Crystal record: CdZn3Se2Te2 (Cm)

The starting structure is that of ZnTe (P6_3mc), with 1/4 of the Zn replaced by Cd and 1/2 of the Te replaced by Se in one ordered arrangement.

Method
The geometry is from HSE06 (our DFT code, 420 eV cutoff) under symmetry constraints. Values from r2SCAN (our DFT code) and the machine-learned potential PET-MAD-S 1.6+D3(BJ) follow a separate relaxation.

Computing times, on virtual CPUs of a shared AMD EPYC server
Method | k-points | One run
HSE06 (our DFT code) | 4×2×4 | 67 s on 2 CPUs
r2SCAN (our DFT code) | 6×4×6 | 2 min on 1 CPU
GLLB-SC (GPAW) | 6×4×6 | not given
TM (VASP) | 6×4×6 | not given
revPBE0 (VASP) | 3×2×3 | not given
PET-MAD-S 1.6+D3(BJ) | n/a | under 1 s on 1 CPU
One run is the wall time to compute the 8-atom cell from scratch, at fixed geometry with those k-points, plus any analysis of its bands, orbitals and charges, which differs between methods. Semilocal runs correct the energies, forces and stresses of HSE06 (our DFT code) for a coarse k-mesh, and a single run's time leaves them out.

Spin-orbit coupling is left out of the properties listed below, though the crystal holds Te. The HSE06 k-mesh is coarse, which can put its gap about 0.05 eV off.

Structure
The crystal is monoclinic (Cm). Its primitive cell in POSCAR format:
CdZn3Se2Te2
1.0
-4.2598 0 0
0 3.4436 6.5452
2.1299 7.8933 0.0049
Zn Se Cd Te
3 2 1 2
Direct
0.7613 0.5727 0.5225
0.4928 0.1714 0.9857
0.2537 0.0798 0.5074
0.9385 0.3811 0.877
0.4306 0.9169 0.8613
0.993 0.6749 0.9859
0.1939 0.4754 0.3877
0.6862 0.9778 0.3725

Properties
Property | Method and value
Band gap (eV) | HSE06 gives 1.51, r2SCAN gives 1.09
Formation energy (eV/atom) | HSE06 gives −0.705, r2SCAN gives −0.668, PET-MAD-S 1.6+D3(BJ) gives −0.668
Volume per atom (Å³) | HSE06 gives 27.50, r2SCAN gives 27.14, PET-MAD-S 1.6+D3(BJ) gives 26.61
Bulk modulus (GPa) | PET-MAD-S 1.6+D3(BJ) gives 52
Harmonic-mean electron mass (m_e) | r2SCAN gives 0.124
Harmonic-mean hole mass (m_e) | r2SCAN gives 0.29

In HSE06 the gap is direct. revPBE0 typically makes a semiconductor's gap 0.6 eV too wide. The hybrid revPBE0 in the program VASP disagrees on the band gap, giving 2.23 eV. Local-orbital PBEsol in the program GPAW disagrees on the band gap, giving 0.52 eV.

Stability
At 0 K, HSE06 finds no imaginary vibration at the zone centre.